Relaxed structures: Ba3SrNb2O9

In Ba3SrNb2O9, a fraction x of the Nb atoms was replaced by Ta. Every composition used one cell of 15 atoms with 2 of these sites, and the atoms and the lattice relaxed.

Ba3SrNb2O9 (P-3m1), relaxed in PW91 (VASP):
{"group": "P-3m1", "cell": {"a": 5.979, "c": 7.79}, "sites": [["Ba", "1a", 0, 0, 0], ["Ba", "2d", "1/3", "2/3", 0.7166], ["Nb", "2d", "1/3", "2/3", 0.1692], ["O", "3e", 0, 0.5, 0], ["O", "6i", 0.176, 0.3519, 0.2945], ["Sr", "1b", 0, 0, 0.5]]}

Ba3SrTaNbO9 (P3m1), relaxed in r2SCAN (VASP):
{"group": "P3m1", "cell": {"a": 5.964, "c": 7.617}, "sites": [["Ba", "1a", 0, 0, 0.9983], ["Ba", "1b", "1/3", "2/3", 0.6982], ["Ba", "1c", "2/3", "1/3", 0.3057], ["Nb", "1b", "1/3", "2/3", 0.1676], ["O", "3d", 0.1776, 0.3551, 0.2977], ["O", "3d", 0.3551, 0.1776, 0.7005], ["O", "3d", 0.5009, 0.0018, 0.9996], ["Sr", "1a", 0, 0, 0.5011], ["Ta", "1c", "2/3", "1/3", 0.8358]]}

Ba3SrTaNbO9 (P3m1), relaxed in PBE (GPAW):
{"group": "P3m1", "cell": {"a": 6.001, "c": 7.73}, "sites": [["Ba", "1a", 0, 0, 0.9972], ["Ba", "1b", "1/3", "2/3", 0.7085], ["Ba", "1c", "2/3", "1/3", 0.2955], ["Nb", "1b", "1/3", "2/3", 0.1702], ["O", "3d", 0.1775, 0.3551, 0.2957], ["O", "3d", 0.3537, 0.1768, 0.702], ["O", "3d", 0.501, 0.0021, 0.9998], ["Sr", "1a", 0, 0, 0.5013], ["Ta", "1c", "2/3", "1/3", 0.8348]]}

Ba3SrTaNbO9 (P3m1), relaxed in PW91 (VASP):
{"group": "P3m1", "cell": {"a": 5.985, "c": 7.758}, "sites": [["Ba", "1a", 0, 0, 0.998], ["Ba", "1b", "1/3", "2/3", 0.7115], ["Ba", "1c", "2/3", "1/3", 0.2911], ["Nb", "1b", "1/3", "2/3", 0.1694], ["O", "3d", 0.1764, 0.3528, 0.2948], ["O", "3d", 0.3521, 0.1761, 0.7036], ["O", "3d", 0.5009, 0.0018, 0.9998], ["Sr", "1a", 0, 0, 0.5012], ["Ta", "1c", "2/3", "1/3", 0.8342]]}

Ba3SrTa2O9 (P-3m1), relaxed in PBE (GPAW):
{"group": "P-3m1", "cell": {"a": 6.008, "c": 7.695}, "sites": [["Ba", "1a", 0, 0, 0], ["Ba", "2d", "1/3", "2/3", 0.6982], ["O", "3e", 0, 0.5, 0], ["O", "6i", 0.1773, 0.3547, 0.2983], ["Sr", "1b", 0, 0, 0.5], ["Ta", "2d", "1/3", "2/3", 0.1655]]}

Ba3SrTa2O9 (P-3m1), relaxed in PW91 (VASP):
{"group": "P-3m1", "cell": {"a": 5.99, "c": 7.723}, "sites": [["Ba", "1a", 0, 0, 0], ["Ba", "2d", "1/3", "2/3", 0.703], ["O", "3e", 0, 0.5, 0], ["O", "6i", 0.1765, 0.3531, 0.2969], ["Sr", "1b", 0, 0, 0.5], ["Ta", "2d", "1/3", "2/3", 0.1659]]}
